Relaxed structures: ZrTi3Nb3

Films of ZrTi3Nb3 were cut with (001), (010), (100) or (110) faces. Each has the bulk's composition, and bare surfaces. Indices refer to the conventional cell of the ordered crystal (P21/m). The in-plane lattice was held at the bulk's, and all atoms relaxed.

ZrTi3Nb3 (P21/m), relaxed in PBEsol:
{"group": "P2_1/m", "cell": {"a": 7.207, "b": 4.714, "c": 7.908, "beta": 112.93}, "sites": [["Nb", "2e", 0.0177, 0.25, 0.238], ["Nb", "2e", 0.3092, 0.25, 0.7144], ["Nb", "2e", 0.4259, 0.25, 0.4016], ["Ti", "2e", 0.1314, 0.25, 0.9633], ["Ti", "2e", 0.2879, 0.75, 0.1845], ["Ti", "2e", 0.4344, 0.75, 0.8985], ["Zr", "2e", 0.1447, 0.75, 0.4762]]}

The (001) surface of ZrTi3Nb3 (P21/m), 14.6 Å film, relaxed in r2SCAN:
28
Lattice="7.2643 0 0 0 4.7742 0 0 0 27.2268" pbc="T T F"
Zr 4.701 1.194 6.621
Nb 2.529 3.581 7.36
Nb 0.252 1.194 7.774
Nb 5.075 3.581 8.129
Ti 2.752 1.194 8.735
Ti 0.503 3.581 9.211
Ti 5.452 1.194 9.484
Ti 3.11 3.581 10.178
Ti 0.745 1.194 10.678
Ti 5.677 3.581 11.265
Nb 3.66 1.194 11.648
Nb 1.023 3.581 12.045
Nb 6 1.194 12.88
Zr 3.725 3.581 13.42
Zr 1.443 1.194 13.807
Nb 6.433 3.581 14.347
Nb 4.146 1.194 15.182
Nb 1.508 3.581 15.578
Ti 6.756 1.194 15.962
Ti 4.423 3.581 16.549
Ti 2.058 1.194 17.049
Ti 6.981 3.581 17.743
Ti 4.666 1.194 18.016
Ti 2.417 3.581 18.491
Nb 0.093 1.194 19.098
Nb 4.917 3.581 19.453
Nb 2.639 1.194 19.867
Zr 0.467 3.581 20.605

The (001) surface of ZrTi3Nb3 (P21/m), 14.6 Å film, relaxed in PBEsol:
28
Lattice="7.2035 0 0 0 4.7142 0 0 0 27.2268" pbc="T T F"
Zr 4.602 1.179 6.728
Nb 2.428 3.536 7.435
Nb 0.166 1.179 7.839
Nb 4.96 3.536 8.217
Ti 2.666 1.179 8.79
Ti 0.419 3.536 9.218
Ti 5.34 1.179 9.562
Ti 2.99 3.536 10.235
Ti 0.676 1.179 10.715
Ti 5.614 3.536 11.246
Nb 3.523 1.179 11.684
Nb 0.98 3.536 12.182
Nb 5.952 1.179 12.868
Zr 3.702 3.536 13.383
Zr 1.423 1.179 13.844
Nb 6.376 3.536 14.358
Nb 4.145 1.179 15.045
Nb 1.602 3.536 15.542
Ti 6.714 1.179 15.981
Ti 4.45 3.536 16.512
Ti 2.135 1.179 16.991
Ti 6.989 3.536 17.665
Ti 4.706 1.179 18.009
Ti 2.46 3.536 18.437
Nb 0.165 1.179 19.01
Nb 4.96 3.536 19.388
Nb 2.697 1.179 19.792
Zr 0.523 3.536 20.499

The (010) surface of ZrTi3Nb3 (P21/m), 11.8 Å film, relaxed in r2SCAN:
35
Lattice="8.1047 -0.0325 0 -2.9084 6.657 0 0 0 22.4307" pbc="T T F"
Zr 1.745 5.711 6.375
Nb 4.637 1.978 6.46
Nb 1.886 0.195 6.587
Nb 2.033 2.712 6.591
Ti 7.267 1.061 6.664
Ti -0.823 4.004 6.698
Ti 4.54 4.753 6.73
Ti 6.007 2.76 8.737
Nb 3.287 6.491 8.707
Nb 3.225 3.738 8.832
Ti -2.09 5.659 8.818
Zr 3.424 0.907 8.883
Ti 0.676 1.844 8.874
Nb 0.492 4.616 8.857
Nb 1.766 0.062 11.215
Ti 7.304 0.796 11.215
Nb 4.994 2.07 11.215
Nb 2.082 2.807 11.215
Ti -0.769 3.766 11.215
Ti 4.577 4.664 11.215
Zr 1.855 5.688 11.215
Zr 3.424 0.907 13.548
Ti 0.676 1.844 13.557
Nb 3.225 3.738 13.598
Nb 0.492 4.616 13.574
Ti -2.09 5.659 13.612
Ti 6.007 2.76 13.694
Nb 3.287 6.491 13.724
Ti -0.823 4.004 15.732
Ti 4.54 4.753 15.701
Nb 1.886 0.195 15.844
Ti 7.267 1.061 15.767
Nb 2.033 2.712 15.84
Nb 4.637 1.978 15.97
Zr 1.745 5.711 16.056

The (010) surface of ZrTi3Nb3 (P21/m), 11.8 Å film, relaxed in PBEsol:
35
Lattice="7.9139 0.0018 0 -2.8119 6.632 0 0 0 22.4307" pbc="T T F"
Zr 1.722 5.704 6.453
Nb 4.52 1.994 6.551
Nb 1.989 2.756 6.636
Nb 1.872 0.131 6.656
Ti 7.155 0.995 6.684
Ti -0.723 3.872 6.715
Ti 4.468 4.71 6.716
Ti 5.867 2.817 8.757
Ti -2.075 5.681 8.813
Nb 3.221 6.549 8.76
Zr 3.326 0.945 8.929
Ti 0.627 1.88 8.859
Nb 3.17 3.789 8.867
Nb 0.491 4.647 8.887
Nb 1.738 0.04 11.215
Ti 7.184 0.855 11.215
Nb 4.865 2.093 11.215
Nb 2.003 2.831 11.215
Ti -0.725 3.738 11.215
Ti 4.52 4.698 11.215
Zr 1.839 5.696 11.215
Zr 3.326 0.945 13.501
Nb 0.491 4.647 13.544
Ti 0.627 1.88 13.572
Nb 3.17 3.789 13.564
Ti -2.075 5.681 13.617
Ti 5.867 2.817 13.674
Nb 3.221 6.549 13.671
Ti 7.155 0.995 15.747
Ti -0.723 3.872 15.715
Ti 4.468 4.71 15.715
Nb 1.872 0.131 15.774
Nb 1.989 2.756 15.795
Nb 4.52 1.994 15.88
Zr 1.722 5.704 15.977

The (100) surface of ZrTi3Nb3 (P21/m), 13.3 Å film, relaxed in r2SCAN:
28
Lattice="4.7742 0 0 0 8.1047 0 0 0 26.0229" pbc="T T F"
Nb 1.194 1.517 6.743
Zr 3.581 3.47 7.382
Ti 1.194 7.114 7.372
Ti 3.581 0.607 8.211
Nb 1.194 4.824 8.521
Nb 1.194 1.909 9.162
Ti 3.581 6.008 9.309
Nb 3.581 3.192 10.097
Ti 1.194 7.257 10.212
Nb 3.581 0.293 10.925
Ti 1.194 4.515 11.074
Zr 1.194 1.75 12.005
Ti 3.581 5.915 12.182
Nb 3.581 3.334 12.744
Nb 1.194 7.113 13.278
Ti 1.194 4.532 13.841
Zr 3.581 0.592 14.018
Ti 3.581 5.932 14.949
Nb 1.194 2.049 15.098
Ti 3.581 3.19 15.811
Nb 1.194 7.255 15.926
Ti 1.194 4.439 16.714
Nb 3.581 0.433 16.861
Nb 3.581 5.623 17.502
Ti 1.194 1.735 17.812
Zr 1.194 6.977 18.641
Ti 3.581 3.333 18.651
Nb 3.581 0.825 19.28

The (100) surface of ZrTi3Nb3 (P21/m), 13.3 Å film, relaxed in PBEsol:
28
Lattice="4.7142 0 0 0 7.9139 0 0 0 26.0229" pbc="T T F"
Nb 1.179 1.536 6.779
Zr 3.536 3.381 7.393
Ti 1.179 6.977 7.382
Ti 3.536 0.597 8.241
Nb 1.179 4.662 8.509
Nb 1.179 1.874 9.215
Ti 3.536 5.859 9.306
Nb 3.536 3.139 10.153
Ti 1.179 7.096 10.182
Nb 3.536 0.312 10.942
Ti 1.179 4.446 11.099
Zr 1.179 1.723 12.021
Ti 3.536 5.761 12.155
Nb 3.536 3.247 12.83
Nb 1.179 6.955 13.193
Ti 1.179 4.44 13.868
Zr 3.536 0.564 14.002
Ti 3.536 5.755 14.923
Nb 1.179 1.975 15.081
Ti 3.536 3.105 15.841
Nb 1.179 7.063 15.87
Ti 1.179 4.342 16.717
Nb 3.536 0.413 16.808
Nb 3.536 5.539 17.514
Ti 1.179 1.69 17.782
Ti 3.536 3.224 18.641
Zr 1.179 6.82 18.63
Nb 3.536 0.752 19.244

The (110) surface of ZrTi3Nb3 (P21/m), 7.7 Å film, relaxed in r2SCAN:
28
Lattice="8.1047 -0.0265 0 -2.9084 8.192 0 0 0 20.2306" pbc="T T F"
Nb 4.812 0.912 6.686
Ti 5.734 5.245 6.986
Nb 2.425 1.384 7.05
Nb 3.391 6.558 7.397
Ti 7.215 2.271 7.684
Zr 0.462 6.788 7.653
Ti 4.642 3.11 8.277
Ti -2.303 7.74 8.367
Zr 1.905 4 8.485
Ti 5.853 0.269 9.09
Nb -1.016 4.655 9.107
Nb 3.253 1.033 9.505
Ti 4.377 5.524 9.618
Nb 0.597 1.863 9.937
Nb 1.719 6.247 10.293
Ti 6.043 2.56 10.613
Nb -0.938 7.078 10.726
Nb 3.331 3.456 11.124
Ti 4.567 7.815 11.141
Zr 0.41 4.111 11.746
Ti 4.618 0.371 11.863
Ti 5.778 4.973 11.954
Ti 3.205 5.813 12.547
Zr 1.853 1.322 12.577
Nb 7.029 1.526 12.833
Ti 4.686 2.838 13.244
Nb -0.109 6.726 13.181
Nb -2.497 7.198 13.545

The (110) surface of ZrTi3Nb3 (P21/m), 7.7 Å film, relaxed in PBEsol:
28
Lattice="7.9139 0.0014 0 -2.8119 8.1368 0 0 0 20.2306" pbc="T T F"
Nb 4.685 0.959 6.757
Ti 5.691 5.251 6.988
Nb 2.181 1.396 7.122
Nb 3.375 6.482 7.43
Ti 7.127 2.271 7.688
Zr 0.51 6.811 7.677
Ti 4.525 3.114 8.208
Ti -2.22 7.664 8.38
Zr 1.852 3.974 8.475
Ti 5.738 0.301 9.079
Nb -0.942 4.634 9.114
Nb 3.167 1.04 9.509
Ti 4.363 5.448 9.644
Nb 0.574 1.849 9.949
Nb 1.715 6.224 10.282
Ti 5.84 2.627 10.586
Nb -0.878 7.034 10.721
Nb 3.231 3.44 11.116
Ti 4.465 7.774 11.152
Zr 0.437 4.1 11.756
Ti 4.509 0.41 11.851
Ti 5.678 4.961 12.023
Ti 3.076 5.803 12.543
Zr 1.779 1.263 12.554
Nb 6.828 1.592 12.8
Nb 0.107 6.678 13.108
Ti 4.512 2.824 13.243
Nb -2.397 7.114 13.474
